Crystal record: SrCo4Pb2 (Fmmm)

The starting structure is that of SrCu4Sn2 (I4/mcm), with Cu replaced by Co, and Sn replaced by Pb.

Method
VASP relaxed the atoms and the lattice in PBE, with PBE PAW potentials (Co, Sr_sv, Pb_d), a 520 eV cutoff, Gaussian smearing of 0.1 eV and 4×4×2 k-points along the computed cell's own vectors. The spins are collinear and spin–orbit coupling is left out, so no moment has an orbital part. An atom's moment is the part within a sphere round it, so the atoms' moments needn't add up to the cell's. In a test, such moments on V to Ni lay typically 0.2 to 0.4 μB from measured ordered moments. In a test, a search of spin orders like the one below ended with antiparallel spins for three in four known antiferromagnets, and with parallel ones for seven in eight ferromagnets.

Computing times, on virtual CPUs of a shared Intel Xeon server
Method | k-points | Work | Runs | Total CPU time
PBE (VASP) | 4×4×2 | 1 cell of 28 atoms, relaxed | 7 | 7.3 h
A total includes any relaxation, mostly from another method's geometry, and further runs for band edges, spin states, other properties or references, whose cells and meshes can differ.

The relaxed crystal lies within 0.1 Å of the higher symmetry I4/mcm. In a test of crystals so near a higher symmetry, about one in twenty had stopped over 1 meV per atom short of its minimum. The PBE formation energy is against the pure elements, each relaxed by the same method, and has no fitted corrections. In a test on known compounds, such values lay typically 0.05 eV per atom from measured enthalpies, and over 0.18 in one case of ten.

Structure
The crystal is orthorhombic (Fmmm). Its 28-atom cell in JSON:
{"lattice_angstrom": [[-4.1409, 4.1409, -3.9112], [4.1409, -4.1409, -3.9112], [-8.3296, -8.3296, 0.0]], "species": ["Co", "Co", "Co", "Co", "Co", "Co", "Co", "Co", "Co", "Co", "Co", "Co", "Co", "Co", "Co", "Co", "Sr", "Sr", "Sr", "Sr", "Pb", "Pb", "Pb", "Pb", "Pb", "Pb", "Pb", "Pb"], "fractional": [[0.404, 0.904, 0.639], [0.404, 0.904, 0.861], [0.7945, 0.5141, 0.75], [0.0141, 0.2945, 0.75], [0.096, 0.596, 0.861], [0.096, 0.596, 0.639], [0.7055, 0.9859, 0.75], [0.4859, 0.2055, 0.75], [0.904, 0.404, 0.139], [0.904, 0.404, 0.361], [0.2945, 0.0141, 0.25], [0.5141, 0.7945, 0.25], [0.596, 0.096, 0.361], [0.596, 0.096, 0.139], [0.2055, 0.4859, 0.25], [0.9859, 0.7055, 0.25], [0.25, 0.25, 0.0], [0.75, 0.75, 0.0], [0.75, 0.75, 0.5], [0.25, 0.25, 0.5], [0.75, 0.25, 0.5669], [0.75, 0.25, 0.9331], [0.0678, 0.9322, 0.75], [0.4322, 0.5678, 0.75], [0.25, 0.75, 0.0669], [0.25, 0.75, 0.4331], [0.5678, 0.4322, 0.25], [0.9322, 0.0678, 0.25]]}

Spin moments in μB, in the same order of atoms:
PBE: 1.51 1.51 1.52 1.52 1.51 1.51 1.52 1.52 −1.51 −1.51 −1.52 −1.52 −1.51 −1.51 −1.52 −1.52 0.00 0.00 0.00 0.00 0.00 0.00 −0.02 −0.02 0.00 0.00 0.02 0.02

Results
Net spin moment of the 28-atom cell: PBE gives 0.00 μB
Formation energy: PBE gives 0.159 eV/atom
Volume: PBE gives 19.27 Å³ per atom

In PBE the state given has antiparallel spins that cancel, and no gap or one of under 0.1 eV. Its spins started with sizes of 2.5 μB on Co. The cell was doubled to hold this order. The crystal was first relaxed from a start with parallel spins, and two other patterns of signs were then tried at that geometry. The lower lay 7 meV per atom of Co below the first state, so it was relaxed in its turn and is the one given. The first had parallel spins, with a net moment of 23.67 μB for this cell. So small a difference leaves the true order open. The relaxation kept the symmetry of the atoms and their starting spins. Any distortions of under 0.02 Å were then averaged out. The crystal started in the space group I4/mcm and ended in Fmmm. That change may belong to this one state at 0 K, and need not be seen in a sample.

As the formation energy is positive, the crystal is unstable against its elements in this method.